Ta3Ru2Rh2Co5 (Pmm2)

The starting structure is that of TaCo3 (Pm-3m), with 2/9 of the Co replaced by Ru and 2/9 of the Co replaced by Rh in one ordered arrangement.

Method
Structure relaxed by PBE in the program VASP. Also run on that structure: r2SCAN+rVV10 (VASP). Relaxed separately: the machine-learned potential MACE-MPA-0.

Computing times, on virtual CPUs of a shared server
Method | k-points | Work | Runs | Total CPU time
PBE (VASP) | 9×9×3 | 6 cells of 12 atoms, relaxed | 23 | 4 h
r2SCAN+rVV10 (VASP) | 9×9×3 | 6 cells of 12 atoms, fixed geometry | 6 | 15 h
MACE-MPA-0 | n/a | 6 cells of 12 atoms, relaxed, some with phonons and elastic constants | 114 | 1.7 min
This crystal was computed as one of a series. A total includes any relaxation, mostly from another method's geometry, and further runs for band edges, spin states, other properties or references, whose cells and meshes can differ.

The properties listed below are for a state with no moment on Co. The density of states is a broadened average over interpolated bands, and can be 20% or more from the value at the Fermi level itself.

Properties
Property | PBE | MACE-MPA-0 | r2SCAN+rVV10
Formation energy (eV/atom) | −0.286 | −0.287 | n/a
Volume per atom (Å³) | 13.30 | 13.44 | n/a
Bulk modulus (GPa) | n/a | 261 | n/a
Density of states within 0.4 eV of E_F (states/eV per atom) | 1.01 | n/a | 0.86

It has no band gap in PBE, and the states at the Fermi level are mainly Co d and Ru d.

Stability
At 0 K, MACE-MPA-0 finds no imaginary vibration in a supercell of 48 atoms.

Structure
{"space_group": "Pmm2 (No. 25)", "abc_angstrom": [3.764, 3.77, 11.251], "angles": [90, 90, 90], "sites": [["Co", "1c", 0.5, 0, 0.1642], ["Co", "1d", 0.5, 0.5, 0.9996], ["Co", "1d", 0.5, 0.5, 0.3293], ["Co", "1c", 0.5, 0, 0.8358], ["Co", "1d", 0.5, 0.5, 0.6712], ["Ru", "1b", 0, 0.5, 0.4997], ["Ru", "1b", 0, 0.5, 0.8356], ["Rh", "1b", 0, 0.5, 0.1645], ["Rh", "1c", 0.5, 0, 0.5002], ["Ta", "1a", 0, 0, 0.9984], ["Ta", "1a", 0, 0, 0.3293], ["Ta", "1a", 0, 0, 0.6724]]}